Relaxed structures: MgSiO3

In MgSiO3, one Si atom in 8 was replaced by Ga, In or Sb. All runs used one cell of 40 atoms, in which the atoms and the lattice relaxed.

MgSiO3 (R-3), relaxed in r2SCAN+D3(BJ)-ATM:
{"group": "R-3", "cell": {"a": 4.721, "c": 13.52}, "sites": [["Mg", "6c", 0, 0, 0.1405], ["O", "18f", 0.0113, 0.3805, 0.9263], ["Si", "6c", 0, 0, 0.3423]]}

Ga substituting for Si in MgSiO3 (R-3), 1 in 8, spin-polarized, relaxed in r2SCAN:
{"group": "R3", "cell": {"a": 9.545, "c": 13.587}, "sites": [["Ga", "3a", 0, 0, 0.3488], ["Mg", "3a", 0, 0, 0.1444], ["Mg", "3a", 0, 0, 0.8594], ["Mg", "9b", 0.0001, 0.4987, 0.8611], ["Mg", "9b", 0.1674, 0.8309, 0.4736], ["O", "9b", 0.0027, 0.1838, 0.072], ["O", "9b", 0.0047, 0.6899, 0.0722], ["O", "9b", 0.0193, 0.1609, 0.74], ["O", "9b", 0.0235, 0.8516, 0.5929], ["O", "9b", 0.0264, 0.3518, 0.5935], ["O", "9b", 0.1508, 0.6732, 0.5927], ["O", "9b", 0.1707, 0.4754, 0.0773], ["O", "9b", 0.1742, 0.1483, 0.2551], ["Si", "3a", 0, 0, 0.6574], ["Si", "9b", 0.0004, 0.5007, 0.3419], ["Si", "9b", 0.004, 0.5009, 0.6577]]}

Ga substituting for Si in MgSiO3 (R-3), 1 in 8, spin-polarized, relaxed in PBEsol:
{"group": "R3", "cell": {"a": 9.575, "c": 13.618}, "sites": [["Ga", "3a", 0, 0, 0.3489], ["Mg", "3a", 0, 0, 0.1444], ["Mg", "3a", 0, 0, 0.8598], ["Mg", "9b", 0.0003, 0.4989, 0.8618], ["Mg", "9b", 0.1674, 0.8312, 0.473], ["O", "9b", 0.0029, 0.184, 0.0721], ["O", "9b", 0.0048, 0.6902, 0.0723], ["O", "9b", 0.0194, 0.1607, 0.7401], ["O", "9b", 0.0241, 0.8519, 0.5926], ["O", "9b", 0.0266, 0.352, 0.5933], ["O", "9b", 0.1507, 0.6736, 0.5925], ["O", "9b", 0.171, 0.4751, 0.0776], ["O", "9b", 0.1741, 0.1479, 0.2549], ["Si", "3a", 0, 0, 0.6575], ["Si", "9b", 0.0003, 0.5005, 0.3417], ["Si", "9b", 0.0039, 0.501, 0.6578]]}

Ga substituting for Si in MgSiO3 (R-3), 1 in 8, spin-polarized, relaxed in r2SCAN+D3(BJ)-ATM:
{"group": "R3", "cell": {"a": 9.526, "c": 13.546}, "sites": [["Ga", "3a", 0, 0, 0.3489], ["Mg", "3a", 0, 0, 0.1446], ["Mg", "3a", 0, 0, 0.8591], ["Mg", "9b", 0.0003, 0.4988, 0.861], ["Mg", "9b", 0.1674, 0.831, 0.4737], ["O", "9b", 0.0027, 0.1837, 0.0722], ["O", "9b", 0.0048, 0.6898, 0.0723], ["O", "9b", 0.0192, 0.1609, 0.7402], ["O", "9b", 0.0235, 0.8515, 0.5927], ["O", "9b", 0.0262, 0.3517, 0.5934], ["O", "9b", 0.1509, 0.6732, 0.5926], ["O", "9b", 0.1706, 0.4755, 0.0774], ["O", "9b", 0.1742, 0.1483, 0.2549], ["Si", "3a", 0, 0, 0.6573], ["Si", "9b", 0.0004, 0.5007, 0.342], ["Si", "9b", 0.004, 0.5009, 0.6576]]}

In substituting for Si in MgSiO3 (R-3), 1 in 8, spin-polarized, relaxed in r2SCAN:
{"group": "R3", "cell": {"a": 9.635, "c": 13.628}, "sites": [["In", "3a", 0, 0, 0.3557], ["Mg", "3a", 0, 0, 0.1441], ["Mg", "3a", 0, 0, 0.859], ["Mg", "9b", 0.0022, 0.4996, 0.8635], ["Mg", "9b", 0.1697, 0.828, 0.4741], ["O", "9b", 0.0052, 0.69, 0.0706], ["O", "9b", 0.0215, 0.161, 0.7393], ["O", "9b", 0.0234, 0.8519, 0.5918], ["O", "9b", 0.0286, 0.3525, 0.594], ["O", "9b", 0.1528, 0.6743, 0.5919], ["O", "9b", 0.1556, 0.4886, 0.7371], ["O", "9b", 0.156, 0.4585, 0.0806], ["O", "9b", 0.1826, 0.1502, 0.2532], ["Si", "3a", 0, 0, 0.6565], ["Si", "9b", 0.0003, 0.5016, 0.3415], ["Si", "9b", 0.0107, 0.5034, 0.6573]]}

In substituting for Si in MgSiO3 (R-3), 1 in 8, spin-polarized, relaxed in PBEsol:
{"group": "R3", "cell": {"a": 9.662, "c": 13.654}, "sites": [["In", "3a", 0, 0, 0.3559], ["Mg", "3a", 0, 0, 0.1441], ["Mg", "3a", 0, 0, 0.8597], ["Mg", "9b", 0.0022, 0.4996, 0.8642], ["Mg", "9b", 0.1694, 0.8278, 0.4736], ["O", "9b", 0.0055, 0.6904, 0.0708], ["O", "9b", 0.0216, 0.1608, 0.7395], ["O", "9b", 0.0238, 0.8521, 0.5917], ["O", "9b", 0.0289, 0.3526, 0.5937], ["O", "9b", 0.1525, 0.6746, 0.5916], ["O", "9b", 0.1555, 0.4886, 0.7371], ["O", "9b", 0.1562, 0.4584, 0.0808], ["O", "9b", 0.1824, 0.1497, 0.2529], ["Si", "3a", 0, 0, 0.6567], ["Si", "9b", 0.0003, 0.5016, 0.3413], ["Si", "9b", 0.0105, 0.5034, 0.6574]]}

In substituting for Si in MgSiO3 (R-3), 1 in 8, spin-polarized, relaxed in r2SCAN+D3(BJ)-ATM:
{"group": "R3", "cell": {"a": 9.616, "c": 13.585}, "sites": [["In", "3a", 0, 0, 0.3559], ["Mg", "3a", 0, 0, 0.1444], ["Mg", "3a", 0, 0, 0.8587], ["Mg", "9b", 0.0025, 0.4997, 0.8634], ["Mg", "9b", 0.1695, 0.8279, 0.4743], ["O", "9b", 0.0054, 0.69, 0.0708], ["O", "9b", 0.0214, 0.161, 0.7394], ["O", "9b", 0.0233, 0.8518, 0.5916], ["O", "9b", 0.0286, 0.3524, 0.5938], ["O", "9b", 0.1529, 0.6743, 0.5918], ["O", "9b", 0.1556, 0.4585, 0.0807], ["O", "9b", 0.1557, 0.4887, 0.7373], ["O", "9b", 0.1825, 0.1501, 0.253], ["Si", "3a", 0, 0, 0.6563], ["Si", "9b", 0.0003, 0.5017, 0.3416], ["Si", "9b", 0.0107, 0.5033, 0.6572]]}

Sb substituting for Si in MgSiO3 (R-3), 1 in 8, spin-polarized, relaxed in r2SCAN:
{"group": "R3", "cell": {"a": 9.658, "c": 13.588}, "sites": [["Mg", "3a", 0, 0, 0.1416], ["Mg", "3a", 0, 0, 0.8598], ["Mg", "9b", 0.004, 0.4992, 0.863], ["Mg", "9b", 0.1699, 0.8249, 0.4742], ["O", "9b", 0.0079, 0.6928, 0.0714], ["O", "9b", 0.0216, 0.8501, 0.5914], ["O", "9b", 0.0235, 0.1614, 0.739], ["O", "9b", 0.0309, 0.3536, 0.5926], ["O", "9b", 0.1479, 0.4547, 0.0786], ["O", "9b", 0.1499, 0.6722, 0.5906], ["O", "9b", 0.1584, 0.489, 0.7366], ["O", "9b", 0.1752, 0.1449, 0.2578], ["Sb", "3a", 0, 0, 0.3596], ["Si", "3a", 0, 0, 0.6559], ["Si", "9b", 0.0139, 0.5028, 0.6575], ["Si", "9b", 0.164, 0.8301, 0.675]]}

Sb substituting for Si in MgSiO3 (R-3), 1 in 8, spin-polarized, relaxed in PBEsol:
{"group": "R3", "cell": {"a": 9.686, "c": 13.627}, "sites": [["Mg", "3a", 0, 0, 0.1411], ["Mg", "3a", 0, 0, 0.8605], ["Mg", "9b", 0.004, 0.4994, 0.8638], ["Mg", "9b", 0.1697, 0.8247, 0.4737], ["O", "9b", 0.0079, 0.6928, 0.0713], ["O", "9b", 0.0222, 0.8506, 0.5913], ["O", "9b", 0.0235, 0.1611, 0.7392], ["O", "9b", 0.0307, 0.3535, 0.5927], ["O", "9b", 0.1491, 0.4551, 0.0795], ["O", "9b", 0.1502, 0.673, 0.5905], ["O", "9b", 0.1577, 0.4888, 0.7367], ["O", "9b", 0.1765, 0.1449, 0.2567], ["Sb", "3a", 0, 0, 0.359], ["Si", "3a", 0, 0, 0.6562], ["Si", "9b", 0.0138, 0.5032, 0.6575], ["Si", "9b", 0.1643, 0.8304, 0.6748]]}

Sb substituting for Si in MgSiO3 (R-3), 1 in 8, spin-polarized, relaxed in r2SCAN+D3(BJ)-ATM:
{"group": "R3", "cell": {"a": 9.639, "c": 13.54}, "sites": [["Mg", "3a", 0, 0, 0.1421], ["Mg", "3a", 0, 0, 0.8596], ["Mg", "9b", 0.0044, 0.4993, 0.8628], ["Mg", "9b", 0.1698, 0.8247, 0.4743], ["O", "9b", 0.0081, 0.6928, 0.0716], ["O", "9b", 0.0213, 0.8499, 0.5912], ["O", "9b", 0.0235, 0.1614, 0.7391], ["O", "9b", 0.031, 0.3536, 0.5924], ["O", "9b", 0.1473, 0.4545, 0.0785], ["O", "9b", 0.15, 0.6722, 0.5905], ["O", "9b", 0.1585, 0.4891, 0.7369], ["O", "9b", 0.175, 0.1448, 0.2578], ["Sb", "3a", 0, 0, 0.3602], ["Si", "3a", 0, 0, 0.6557], ["Si", "9b", 0.0138, 0.5027, 0.6574], ["Si", "9b", 0.164, 0.83, 0.6751]]}
